CaZn2Sn (Fm-3m)

This crystal was modelled from CaPd2Sn (R-3m) by replacing Pd by Zn.

Method
Our DFT code relaxed the cell in r2SCAN, with our DFT code's soft PAW datasets, plane waves to 500 eV, Gaussian smearing of 0.1 eV. A copy was also relaxed with the hybrid HSE06 (our DFT code).

Computing times, on virtual CPUs of a shared AMD EPYC server
Method | k-points | One run
r2SCAN (our DFT code) | 9×9×9 | 37 s on 1 CPU
r2SCAN+rVV10 (our DFT code) | 9×9×9 | 14 s on 1 CPU
HSE06 (our DFT code) | 7×7×7 | 51 s on 2 CPUs
One run is the wall time to compute the 4-atom cell from scratch, at fixed geometry with those k-points, plus any analysis of its bands, orbitals and charges, which differs between methods.

The plasma energy is the unscreened one, from the bands' slopes on the Fermi surface, which was sampled on a fine grid of its own, and not on the k-mesh. It is not the plasmon's energy, which is shifted by transitions between bands. Among metals that have been measured, Drude fits to optical data mostly come within 10% of such values for simple and noble metals. They are up to about 40% lower for transition metals and their compounds, and lower still for strongly correlated ones. The resistivity is only the part that phonons cause in a perfect, ordered crystal, by the Boltzmann equation with harmonic phonons and no thermal expansion. In tests, half of 74 compounds measured 1.1 to 2 times r2SCAN's value, or 1.2 to 2.1 times PBEsol's, in part from their defects. A quarter measured more, carbides often several times as much, and a few about a third less than was computed. HSE06 tends to make a metal's bands too wide and its moments too large, so a GGA is often nearer to measurement.

Structure
The crystal is cubic (Fm-3m). Its primitive cell in POSCAR format:
CaZn2Sn
1.0
2.4612 1.421 4.0193
-2.4612 1.421 4.0193
0 -2.8419 4.0193
Ca Zn Sn
1 2 1
Direct
0 0 0
0.25 0.25 0.25
0.75 0.75 0.75
0.5 0.5 0.5

Properties
Property | Method and value
Formation energy (eV/atom) | r2SCAN gives −0.195, HSE06 gives −0.182
Volume per atom (Å³) | r2SCAN gives 21.08, HSE06 gives 21.83
Resistivity from phonons at 300 K (mean over directions), in μΩ cm | r2SCAN gives 17.6
Drude plasma energy (mean over directions), in eV | r2SCAN gives 6.25

It has no band gap in r2SCAN. It has none in HSE06 either. Local-orbital LDA in the program SIESTA has no result, as it relaxes the parent to another structure.

Stability
At 0 K, r2SCAN finds no imaginary vibration in a supercell of 256 atoms, though the machine-learned potential PET-MAD-S 1.6 finds almost no stiffness against one strain.